Relaxed structures: HgZnC4N4Se4

In HgZnC4N4Se4, one C atom in 8 was replaced by B, Si or Ga. All runs used one cell of 28 atoms, in which the atoms and the lattice relaxed.

HgZnC4N4Se4 (I-4), relaxed in r2SCAN:
{"group": "I-4", "cell": {"a": 11.302, "c": 4.88}, "sites": [["C", "8g", 0.0693, 0.7839, 0.8588], ["Hg", "2d", 0, 0.5, 0.75], ["N", "8g", 0.0413, 0.8653, 0.7287], ["Se", "8g", 0.1151, 0.6602, 0.0636], ["Zn", "2b", 0, 0, 0.5]]}

HgZnC4N4Se4 (I-4), relaxed in PBEsol:
{"group": "I-4", "cell": {"a": 11.235, "c": 4.884}, "sites": [["C", "8g", 0.0658, 0.7825, 0.139], ["Hg", "2c", 0, 0.5, 0.25], ["N", "8g", 0.0395, 0.8646, 0.2729], ["Se", "8g", 0.1093, 0.6582, 0.9287], ["Zn", "2b", 0, 0, 0.5]]}

HgZnC4N4Se4 (started in I-4), relaxed in HSE06 (doubtful: it relaxed to a cell whose proportions differ from the given one's by over 8%):
28
Lattice="-5.6783 -5.6781 -2.6816 5.6765 -5.6763 -2.6818 -0.0001 -0.0017 10.7308" pbc="T T T"
C 2.439 -6.335 -2.194
C -2.441 -5.019 -2.194
Se -1.116 -9.479 -1.57
Se 3.799 -6.791 -1.109
Se -3.801 -4.564 -1.109
C -0.659 -8.118 -0.486
C 0.658 -3.238 -0.487
Hg 0 0 0
N -0.394 -7.22 0.192
N 0.392 -4.135 0.193
Zn -0.001 -5.678 1.342
N 1.541 -6.071 2.492
N -1.543 -5.285 2.492
C 2.439 -6.336 3.171
C -2.441 -5.02 3.171
Se -1.116 -9.48 3.795
Se 1.114 -1.878 3.793
Se 3.799 -6.792 4.256
Se -3.801 -4.565 4.257
C -0.659 -8.119 4.879
C 0.658 -3.239 4.879
Hg 0 -0.001 5.366
N -0.394 -7.221 5.557
N 0.392 -4.136 5.558
Zn -0.001 -5.678 6.708
N 1.541 -6.072 7.858
N -1.543 -5.286 7.857
Se 1.114 -1.879 9.159

B substituting for C in HgZnC4N4Se4 (I-4), 1 in 8, spin-polarized, relaxed in r2SCAN:
28
Lattice="-5.6882 -5.6597 -2.367 5.6863 -5.598 -2.4893 -0.1173 -0.0154 9.7374" pbc="T T T"
N 1.53 -6.088 -2.59
Hg 5.659 -5.61 -2.455
C 2.449 -6.399 -1.951
B -2.518 -4.704 -1.871
Se -1.486 -9.49 -1.429
Se 3.85 -6.917 -0.95
Se -3.948 -4.288 -0.788
C -0.903 -8.08 -0.486
C 0.794 -3.207 -0.461
N -0.543 -7.149 0.11
N 0.459 -4.122 0.171
Zn -0.05 -5.653 1.251
N 1.479 -6.171 2.342
N -1.588 -5.192 2.354
C 2.426 -6.485 2.939
C -2.514 -4.898 2.992
Se -1.365 -9.481 3.337
Se 1.286 -1.797 3.299
Se 3.859 -7.006 3.889
Se -3.915 -4.405 3.999
C -0.862 -8.07 4.334
C 0.766 -3.206 4.277
Hg -0.06 -0.023 4.845
N 0.45 -4.139 4.893
N -0.554 -7.141 4.96
Zn -0.152 -5.571 6.084
N -1.619 -5.024 7.139
Se 1.237 -1.828 8.296

B substituting for C in HgZnC4N4Se4 (I-4), 1 in 8, spin-polarized, relaxed in PBEsol:
28
Lattice="-5.6175 -5.6046 -2.2961 5.6813 -5.5864 -2.4701 -0.1613 -0.0597 9.6612" pbc="T T T"
N 1.546 -6.012 -2.565
Hg -5.585 -5.617 -2.151
C 2.465 -6.331 -1.917
B -2.465 -4.668 -1.831
Se -1.38 -9.478 -1.452
Se 3.854 -6.859 -0.893
Se -3.85 -4.338 -0.62
C -0.863 -8.067 -0.459
C 0.746 -3.185 -0.441
N -0.541 -7.135 0.168
N 0.42 -4.104 0.203
Zn -0.059 -5.628 1.282
N 1.481 -6.136 2.343
N -1.584 -5.184 2.391
C 2.44 -6.457 2.93
C -2.516 -4.921 3.047
Se 1.175 -1.78 3.169
Se -1.218 -9.547 3.352
Se 3.882 -6.991 3.873
Se -3.923 -4.478 4.083
C 0.748 -3.183 4.216
C -0.782 -8.087 4.321
Hg -0.092 -0.046 4.78
N -0.525 -7.118 4.921
N 0.476 -4.118 4.862
Zn -0.174 -5.538 6.038
N -1.65 -4.994 7.046
Se 1.129 -1.849 8.227

B substituting for C in HgZnC4N4Se4 (I-4), 1 in 8, spin-polarized, relaxed in HSE06 (doubtful: it relaxed to a cell whose proportions differ from the given one's by over 8%):
28
Lattice="-5.6773 -5.6678 -2.6472 5.7496 -5.6629 -2.8263 -0.1537 0.0043 10.9309" pbc="T T T"
C 2.51 -6.322 -2.33
B -2.449 -4.925 -2.246
Se -1.189 -9.443 -1.522
Se 3.872 -6.754 -1.229
Se -3.824 -4.508 -1.098
C -0.734 -8.097 -0.419
C 0.657 -3.259 -0.42
N -0.463 -7.206 0.268
N 0.361 -4.14 0.267
Zn -0.054 -5.673 1.422
N 1.503 -6.078 2.55
Hg 5.659 -5.654 2.644
N -1.603 -5.278 2.565
C 2.424 -6.344 3.197
C -2.497 -5.025 3.255
Se -1.126 -9.458 3.842
Se 1.017 -1.846 3.858
Se 3.817 -6.806 4.239
Se -3.843 -4.584 4.363
C -0.681 -8.1 4.943
C 0.601 -3.224 4.932
N -0.421 -7.201 5.623
N 0.359 -4.132 5.605
Zn -0.127 -5.626 6.806
N 1.464 -6.07 7.91
N -1.625 -5.206 7.907
Hg 5.552 -5.692 8.068
Se 1.014 -1.914 9.426

Si substituting for C in HgZnC4N4Se4 (I-4), 1 in 8, relaxed in r2SCAN:
28
Lattice="-5.6653 -5.3482 -2.3956 6.1278 -5.7562 -2.504 -0.0945 -0.0304 9.8576" pbc="T T T"
N 1.793 -6.349 -2.776
Hg 5.586 -5.484 -2.189
C 2.654 -6.665 -2.067
Se -0.948 -9.149 -1.348
Se 4.01 -7.163 -0.989
Se -4.011 -4.288 -1.004
C -0.417 -7.795 -0.303
C 1.154 -2.937 -0.291
Hg 0.411 -11.083 -0.056
N -0.112 -6.897 0.367
N 0.822 -3.82 0.381
Zn 0.279 -5.356 1.494
N 1.857 -5.857 2.528
N -1.336 -4.91 2.503
C 2.801 -6.333 3.012
C -2.312 -4.658 3.084
Se -1.049 -9.465 3.199
Se 1.289 -1.767 3.376
Se 4.209 -7.12 3.791
Se -3.772 -4.188 4.026
C -0.55 -7.99 4.117
C 0.937 -3.165 4.462
N -0.222 -7.054 4.721
N 0.74 -4.097 5.127
Zn 0.105 -5.688 6.127
N -1.281 -5.284 7.297
Si -2.836 -5.435 7.45
Se 1.502 -1.637 8.406
